Relaxed structures: Hg6Si2O7

The amount of Zn in a sheet of Hg6Si2O7 was varied, by putting it in place of one Hg atom (site 2 of 2) in cells of 30 and 15 atoms. In each cell the atoms and the in-plane lattice relaxed.

A sheet of Hg6Si2O7, relaxed in PBE (Quantum ESPRESSO):
15
Lattice="5.6978 -0.0662 0 1.6294 9.6774 0 0 0 16.7731" pbc="T T F"
Hg 3.482 1.088 6.183
Hg 3.845 8.523 6.183
O 4.525 2.677 7.031
O 2.802 6.935 7.031
Hg 0.655 1.136 8.387
O 2.169 2.58 8.387
Si 3.688 3.186 8.387
O 3.664 4.806 8.387
Si 3.639 6.425 8.387
O 5.158 7.031 8.387
Hg 6.672 8.475 8.387
O 4.525 2.677 9.743
O 2.802 6.935 9.743
Hg 3.482 1.088 10.59
Hg 3.845 8.523 10.59

Zn substituting for Hg (site 2 of 2) in a sheet of Hg6Si2O7, 8.33% Zn, relaxed in PBE (Quantum ESPRESSO):
30
Lattice="11.3675 -0.4625 0 -4.3272 9.9572 0 0 0 16.7731" pbc="T T F"
Hg 9.19 0.754 6.306
Hg 3.313 1.106 6.275
Hg 3.653 8.449 6.257
Hg -2.366 8.862 6.259
O 10.046 2.483 7.008
O 4.555 2.642 7.019
O 2.563 6.837 7.03
O 8.185 6.536 7.105
Hg 0.282 0.657 8.387
Hg 6.44 1.274 8.387
O 2.301 2.189 8.387
O 7.708 2.926 8.387
Si 3.668 3.07 8.387
Si 9.345 3.08 8.387
O 3.463 4.687 8.387
O -1.63 5.145 8.387
Si 3.359 6.301 8.387
Si -2.113 6.674 8.387
Zn 6.654 6.76 8.387
O 4.859 7.017 8.387
O -0.919 7.76 8.387
Hg 0.961 8.847 8.387
O 8.185 6.536 9.668
O 2.563 6.837 9.743
O 10.046 2.483 9.766
O 4.555 2.642 9.754
Hg 9.19 0.754 10.467
Hg 3.313 1.106 10.498
Hg 3.653 8.449 10.516
Hg -2.366 8.862 10.514

Zn substituting for Hg (site 2 of 2) in a sheet of Hg6Si2O7, 16.7% Zn, relaxed in PBE (Quantum ESPRESSO):
15
Lattice="-1.2048 -9.4758 0 5.5302 -0.2894 0 0 0 16.7731" pbc="T T F"
Hg 2.261 -8.42 6.209
Hg 2.113 -1.131 6.161
O 3.283 -6.792 7.008
O 0.976 -2.729 7.092
Hg -0.79 -8.717 8.387
O 1.061 -7.383 8.387
Si 2.4 -6.452 8.387
O 2.093 -4.841 8.387
Si 1.927 -3.247 8.387
O 3.318 -2.404 8.387
Zn 5.166 -2.052 8.387
O 0.976 -2.729 9.681
O 3.283 -6.792 9.766
Hg 2.261 -8.42 10.564
Hg 2.113 -1.131 10.612
